Crystal record: HfGeSi2S8 (P3m1)

HfGeSi2S8 was modelled from SnGeSi2O8 (P3m1; itself made from SiO2 by substitution) by replacing Sn by Hf, then replacing O by S.

How was it computed?
r2SCAN: meta-GGA DFT (VASP), gave the structure
PBE: plane-wave DFT (VASP), relaxed for itself
MACE-MPA-0: machine-learned potential, relaxed for itself

Computing times, on virtual CPUs of a shared server
Method | k-points | One run
r2SCAN (VASP) | 4×4×2 | 3.4 min on 2 CPUs
PBE (VASP) | 4×4×2 | 3.2 min on 1 CPU
MACE-MPA-0 | n/a | under 1 s on 1 CPU
One run is the wall time to compute the 12-atom cell from scratch, at fixed geometry with those k-points, plus any analysis of its bands, orbitals and charges, which differs between methods.

A machine-learned potential finds that this structure, once disturbed, distorts and gains at least 349 meV per atom. The formation energy's elemental references include the S8 molecule.

What does the calculation predict?
Property | Method and value
Formation energy (eV/atom) | r2SCAN gives −0.362, PBE gives −0.290, MACE-MPA-0 gives −0.291
Volume per atom (Å³) | r2SCAN gives 41.48, PBE gives 42.26, MACE-MPA-0 gives 43.22

It has no band gap in r2SCAN. mBJ in the program VASP has no result, as it failed a test of convergence.

What is known of its stability?
At 0 K, MACE-MPA-0 finds it unstable, with imaginary vibration at the zone centre (down to 120i cm⁻¹).

Where are the atoms?
Trigonal, P3m1 (No. 156), with a = 7.079 Å, c = 11.470 Å
S 3d (0.5035, 0.0071, 0.9869), 3d (0.5192, 0.0383, 0.4736), 1c (2/3, 1/3, 0.7547), 1b (1/3, 2/3, 0.2808)
Si 1c (2/3, 1/3, 0.9438), 1c (2/3, 1/3, 0.5777)
Ge 1b (1/3, 2/3, 0.4803)
Hf 1b (1/3, 2/3, 0.0813)

Hf has 4 S at 2.29 to 2.35 Å; Si has 4 S at 2.03 to 2.17 Å; Ge has 4 S at 2.28 to 2.29 Å.